Crystal record: W6Pb2GeP3 (Cmm2)

W6Pb2GeP3 was built from W2SiP (P4mm) by replacing Si by Ge, then replacing 66.7% of the Ge by Pb in an ordered pattern.

r2SCAN: meta-GGA DFT, gave the structure
PBEsol: plane-wave DFT, relaxed for itself
PET-OMAD-S: machine-learned potential, relaxed for itself

Computing times, on virtual CPUs of a shared AMD EPYC server
Method | k-points | One run
r2SCAN | 7×5×7 | 1.9 min on 1 CPU
PBEsol | 7×5×7 | 73 s on 1 CPU
PET-OMAD-S | n/a | under 1 s on 1 CPU
One run is the wall time to compute the 12-atom cell from scratch, at fixed geometry with those k-points, plus any analysis of its bands, orbitals and charges, which differs between methods.

The formation energy's elemental references include orthorhombic P. The density of states is a broadened average over interpolated bands, and can be 20% or more from the value at the Fermi level itself.

Formation energy (eV/atom): r2SCAN gives 0.227, PBEsol gives 0.132, PET-OMAD-S gives 0.148
Volume per atom (Å³): r2SCAN gives 16.88, PBEsol gives 16.45, PET-OMAD-S gives 16.71
Bulk modulus (GPa): PBEsol gives 154, PET-OMAD-S gives 133
Density of states within 0.4 eV of E_F (states/eV per atom): r2SCAN gives 0.53, PBEsol gives 0.52
Shear modulus (GPa): PBEsol gives 101, PET-OMAD-S gives 86
Debye temperature from elasticity (K): PBEsol gives 346, PET-OMAD-S gives 321

It has no band gap in r2SCAN, and the states at the Fermi level are mainly W d.

At 0 K, r2SCAN finds no imaginary vibration at the zone centre. In r2SCAN it is unstable against its elements.

Orthorhombic, Cmm2 (No. 35), with a = 4.565 Å, b = 13.693 Å, c = 6.479 Å
Pb 4e (0, 0.3355, 0.546)
Ge 2a (0, 0, 0.495)
P 4e (0, 0.1669, 0.871), 2b (0, 1/2, 0.856)
W 4e (0, 0.3350, 0.011), 2a (0, 0, 0.996), 4e (0, 0.1613, 0.268), 2b (0, 1/2, 0.265)